Relaxed structures: TaNb3C2

In TaNb3C2, one C atom in 8 (next to 3 Nb and 3 Ta) was replaced by O or F. All runs used one cell of 24 atoms, in which the atoms and the lattice relaxed.

TaNb3C2 (P3m1), relaxed in PBE (Quantum ESPRESSO):
{"group": "P3m1", "cell": {"a": 3.132, "c": 9.959}, "sites": [["C", "1b", "1/3", "2/3", 0.5011], ["C", "1b", "1/3", "2/3", 0.9995], ["Nb", "1a", 0, 0, 0.1245], ["Nb", "1c", "2/3", "1/3", 0.3749], ["Nb", "1c", "2/3", "1/3", 0.8743], ["Ta", "1a", 0, 0, 0.6257]]}

O substituting for C (next to 3 Nb and 3 Ta) in TaNb3C2 (P3m1), 1 in 8, relaxed in PBE (Quantum ESPRESSO):
{"group": "P3m1", "cell": {"a": 6.268, "c": 9.911}, "sites": [["C", "1a", 0, 0, 0.0006], ["C", "3d", 0.0002, 0.5001, 0.0005], ["C", "3d", 0.5, 0, 0.4991], ["Nb", "1b", "1/3", "2/3", 0.8746], ["Nb", "1c", "2/3", "1/3", 0.1265], ["Nb", "1c", "2/3", "1/3", 0.625], ["Nb", "3d", 0.1666, 0.3333, 0.1263], ["Nb", "3d", 0.1695, 0.3391, 0.6264], ["Nb", "3d", 0.3334, 0.1667, 0.8753], ["O", "1a", 0, 0, 0.4971], ["Ta", "1b", "1/3", "2/3", 0.3745], ["Ta", "3d", 0.3398, 0.1699, 0.373]]}

F substituting for C (next to 3 Nb and 3 Ta) in TaNb3C2 (P3m1), 1 in 8, relaxed in PBE (Quantum ESPRESSO):
{"group": "P3m1", "cell": {"a": 6.281, "c": 9.962}, "sites": [["C", "1a", 0, 0, 0.0006], ["C", "3d", 0.0003, 0.5001, 0.0005], ["C", "3d", 0.5001, 0.0003, 0.4986], ["F", "1a", 0, 0, 0.4993], ["Nb", "1b", "1/3", "2/3", 0.8747], ["Nb", "1c", "2/3", "1/3", 0.1265], ["Nb", "1c", "2/3", "1/3", 0.6219], ["Nb", "3d", 0.1666, 0.3331, 0.125], ["Nb", "3d", 0.1758, 0.3515, 0.6318], ["Nb", "3d", 0.3333, 0.1666, 0.8766], ["Ta", "1b", "1/3", "2/3", 0.377], ["Ta", "3d", 0.3516, 0.1758, 0.3674]]}
